Crystal record: SrAg2BiF8 (P-1)

The starting structure is a calculated one from the Alexandria database (agm004910387).

How was it computed?
Structure relaxed by r2SCAN in the program VASP. Also run on that structure: N12 (VASP). Relaxed separately: PBEsol (GPAW) and the machine-learned potential SevenNet-l3i5.

Computing times, on virtual CPUs of a shared Intel Xeon server
Method | k-points | One run
r2SCAN (VASP) | 8×6×4 | not given
r2SCAN (GPAW) | 8×6×4 | 7.3 min on 8 CPUs
PBEsol (GPAW) | 8×6×4 | 3.4 min on 8 CPUs
N12 (VASP) | 8×6×4 | not given
SevenNet-l3i5 | n/a | under 1 s on 1 CPU
One run is the wall time to compute the 12-atom cell from scratch, at fixed geometry with those k-points, plus any analysis of its bands, orbitals and charges, which differs between methods.

N12 is a nonseparable gradient functional of the Minnesota family, fitted to molecules and solids. The density of states is a broadened average over interpolated bands, and can be 20% or more from the value at the Fermi level itself.

Where are the atoms?
data_SrAg2BiF8
_symmetry_space_group_name_H-M 'P-1'
_symmetry_Int_Tables_number 2
_cell_length_a 4.066
_cell_length_b 5.598
_cell_length_c 8
_cell_angle_alpha 94.51
_cell_angle_beta 90.02
_cell_angle_gamma 93.24
loop_
_atom_site_label
_atom_site_fract_x
_atom_site_fract_y
_atom_site_fract_z
F1 0.031 0.2434 0.7513
F2 0.0344 0.2482 0.2804
F3 0.5243 0.2361 0.5225
F4 0.5225 0.2546 0.0199
Sr1 0 0 0
Ag1 0.4929 0.5037 0.2446
Bi1 0 0 0.5

What does the calculation predict?
Method | Formation energy (eV/atom) | Volume per atom (Å³) | Bulk modulus (GPa) | Density of states within 0.4 eV of E_F (states/eV per atom)
r2SCAN | −2.437 | 15.10 | n/a | 0.50
PBEsol | −2.180 | 15.08 | n/a | 0.48
SevenNet-l3i5 | −2.284 | 15.82 | 48 | n/a
N12 | n/a | n/a | n/a | 0.54

It has no band gap in r2SCAN, and the states at the Fermi level are mainly Ag d and F p. The hybrid HSE06 in the program VASP has no result, as it failed a test of convergence.

What is known of its stability?
At 0 K, SevenNet-l3i5 finds a vibration that is very soft or unstable.